Relaxed structures: C4H16Cl6N2Pt

Hydrostatic pressure was applied to C4H16Cl6N2Pt. The atoms and the lattice relaxed at each pressure.

C4H16Cl6N2Pt (Immm), relaxed in HSE06+D3 (VASP):
{"group": "Immm", "cell": {"a": 7.051, "b": 9.952, "c": 11.118}, "sites": [["C", "8l", 0, 0.1241, 0.2201], ["Cl", "4j", 0, 0.5, 0.2093], ["Cl", "8n", 0.2351, 0.337, 0], ["H", "8l", 0, 0.2106, 0.2796], ["H", "8m", 0.1154, 0, 0.3488], ["H", "16o", 0.1264, 0.1258, 0.1643], ["N", "4i", 0, 0, 0.2927], ["Pt", "2d", 0, 0.5, 0]]}

C4H16Cl6N2Pt (Immm), at 2 GPa, relaxed in HSE06+D3 (VASP):
{"group": "Immm", "cell": {"a": 6.795, "b": 9.656, "c": 10.202}, "sites": [["C", "8l", 0, 0.19, 0.1199], ["Cl", "4h", 0, 0.2412, 0.5], ["Cl", "8m", 0.2432, 0, 0.3422], ["H", "8l", 0, 0.2575, 0.205], ["H", "8n", 0.1196, 0.338, 0], ["H", "16o", 0.1315, 0.1264, 0.1208], ["N", "4g", 0, 0.2736, 0], ["Pt", "2c", 0, 0, 0.5]]}

C4H16Cl6N2Pt (Immm), at 2 GPa, relaxed in rVV10 (our DFT code):
{"group": "Immm", "cell": {"a": 6.782, "b": 9.631, "c": 10.209}, "sites": [["C", "8l", 0, 0.1872, 0.1213], ["Cl", "4h", 0, 0.2478, 0.5], ["Cl", "8m", 0.25, 0.5, 0.1609], ["H", "8l", 0, 0.2553, 0.2069], ["H", "8n", 0.1209, 0.3375, 0], ["H", "16o", 0.1327, 0.1231, 0.1217], ["N", "4g", 0, 0.2723, 0], ["Pt", "2c", 0, 0, 0.5]]}

C4H16Cl6N2Pt (Immm), at 2 GPa, relaxed in r2SCAN+D3(BJ) (our DFT code):
{"group": "Immm", "cell": {"a": 6.734, "b": 9.599, "c": 10.242}, "sites": [["C", "8l", 0, 0.1875, 0.1198], ["Cl", "4h", 0, 0.2438, 0.5], ["Cl", "8m", 0.2468, 0, 0.3415], ["H", "8l", 0, 0.2551, 0.2047], ["H", "8n", 0.1207, 0.3372, 0], ["H", "16o", 0.1326, 0.1236, 0.12], ["N", "4g", 0, 0.2724, 0], ["Pt", "2c", 0, 0, 0.5]]}

C4H16Cl6N2Pt (Immm), at 4 GPa, relaxed in HSE06+D3 (VASP):
{"group": "Immm", "cell": {"a": 6.642, "b": 9.327, "c": 10.015}, "sites": [["C", "8l", 0, 0.1864, 0.1215], ["Cl", "4h", 0, 0.2495, 0.5], ["Cl", "8m", 0.2481, 0, 0.3397], ["H", "8l", 0, 0.2554, 0.2086], ["H", "8n", 0.1219, 0.3397, 0], ["H", "16o", 0.1345, 0.1208, 0.1217], ["N", "4g", 0, 0.2729, 0], ["Pt", "2c", 0, 0, 0.5]]}

C4H16Cl6N2Pt (Immm), at 4 GPa, relaxed in rVV10 (our DFT code):
{"group": "Immm", "cell": {"a": 6.652, "b": 9.313, "c": 10.05}, "sites": [["C", "8l", 0, 0.1848, 0.1225], ["Cl", "4h", 0, 0.2565, 0.5], ["Cl", "8m", 0.2466, 0.5, 0.1635], ["H", "8l", 0, 0.2545, 0.2098], ["H", "8n", 0.123, 0.3401, 0], ["H", "16o", 0.1352, 0.1188, 0.1221], ["N", "4g", 0, 0.2727, 0], ["Pt", "2c", 0, 0, 0.5]]}

C4H16Cl6N2Pt (Immm), at 4 GPa, relaxed in r2SCAN+D3(BJ) (our DFT code):
{"group": "Immm", "cell": {"a": 6.6, "b": 9.268, "c": 10.067}, "sites": [["C", "8l", 0, 0.1848, 0.1211], ["Cl", "4h", 0, 0.2528, 0.5], ["Cl", "8m", 0.2499, 0.5, 0.1612], ["H", "8l", 0, 0.2541, 0.2078], ["H", "8n", 0.1229, 0.3397, 0], ["H", "16o", 0.1353, 0.119, 0.1205], ["N", "4g", 0, 0.2727, 0], ["Pt", "2c", 0, 0, 0.5]]}

C4H16Cl6N2Pt (Immm), at 8 GPa, relaxed in HSE06+D3 (VASP):
{"group": "Immm", "cell": {"a": 6.443, "b": 8.9, "c": 9.785}, "sites": [["C", "8l", 0, 0.1838, 0.123], ["Cl", "4h", 0, 0.2612, 0.5], ["Cl", "8m", 0.2473, 0.5, 0.1643], ["H", "8l", 0, 0.2549, 0.2127], ["H", "8n", 0.1253, 0.3441, 0], ["H", "16o", 0.1385, 0.1156, 0.1219], ["N", "4g", 0, 0.2744, 0], ["Pt", "2c", 0, 0, 0.5]]}

C4H16Cl6N2Pt (Immm), at 8 GPa, relaxed in rVV10 (our DFT code):
{"group": "Immm", "cell": {"a": 6.485, "b": 8.895, "c": 9.832}, "sites": [["C", "8l", 0, 0.1832, 0.1237], ["Cl", "4h", 0, 0.2688, 0.5], ["Cl", "8m", 0.2432, 0.5, 0.1674], ["H", "8l", 0, 0.2547, 0.2137], ["H", "8n", 0.1258, 0.3454, 0], ["H", "16o", 0.1386, 0.1147, 0.1219], ["N", "4g", 0, 0.2752, 0], ["Pt", "2c", 0, 0, 0.5]]}
